Computed properties of CaLaS2F (P4/nmm)

This crystal was modelled from BaLaS2F (P4/nmm) by replacing Ba by Ca.

Structure relaxed by HSE06 in our DFT code. Relaxed separately: r2SCAN (our DFT code), r2SCAN+SOC (our DFT code) and the hybrid HISS+SOC (our DFT code).

Computing times, on virtual CPUs of a shared AMD EPYC server
Method | k-points | One run
HSE06 (our DFT code) | 6×6×2 | 83 s on 2 CPUs
r2SCAN (our DFT code) | 6×6×2 | 32 s on 1 CPU
r2SCAN+SOC (our DFT code) | 6×6×2 | 2 min on 1 CPU
HISS+SOC (our DFT code) | 4×4×1 | 4 min on 2 CPUs
One run is the wall time to compute the 10-atom cell from scratch, at fixed geometry with those k-points, plus any analysis of its bands, orbitals and charges, which differs between methods. Semilocal runs correct the energies, forces and stresses of HISS+SOC (our DFT code) for a coarse k-mesh, and a single run's time leaves them out.

The formation energy's elemental references include the S8 molecule. HISS is a doubly range-separated hybrid on PBE, with exact exchange only at middle range.

The crystal is tetragonal (P4/nmm). Its primitive cell in extended XYZ format, in Å:
10
Lattice="0 0 4.0249 -4.0249 0 0 0 -14.1296 0" pbc="T T T"
F 0 0 0
F -2.012 0 2.012
S 0 -5.77 2.012
S -2.012 -8.359 0
S 0 -11.559 2.012
S -2.012 -2.571 0
Ca 0 -1.252 2.012
Ca -2.012 -12.878 0
La 0 -8.955 2.012
La -2.012 -5.174 0

Ca has 4 F at 2.37 Å; La has 6 S at 2.60 to 3.19 Å.

Property | HSE06 | r2SCAN | r2SCAN+SOC | HISS+SOC
Band gap (eV) | 0.93 | 0.51 | 0.51 | 1.19
Formation energy (eV/atom) | −2.760 | −2.893 | −2.893 | n/a
Volume per atom (Å³) | 22.89 | 22.87 | 22.87 | 22.79
Harmonic-mean electron mass (m_e) | n/a | 0.462 | 0.461 | 0.427
Harmonic-mean hole mass (m_e) | n/a | n/a | n/a | 1.23
Highest TO phonon at Γ (cm⁻¹) | 395 | 394 | n/a | n/a

In HSE06 the gap is indirect. PBEsol in our DFT code disagrees on the band gap, giving 0.04 eV. Local-orbital vdW-DF-cx in the program SIESTA disagrees on the band gap, giving 0.05 eV. WC in the program GPAW has no result, as it didn't converge within the allowed steps.

At 0 K, HSE06 finds a vibration that is very soft or unstable.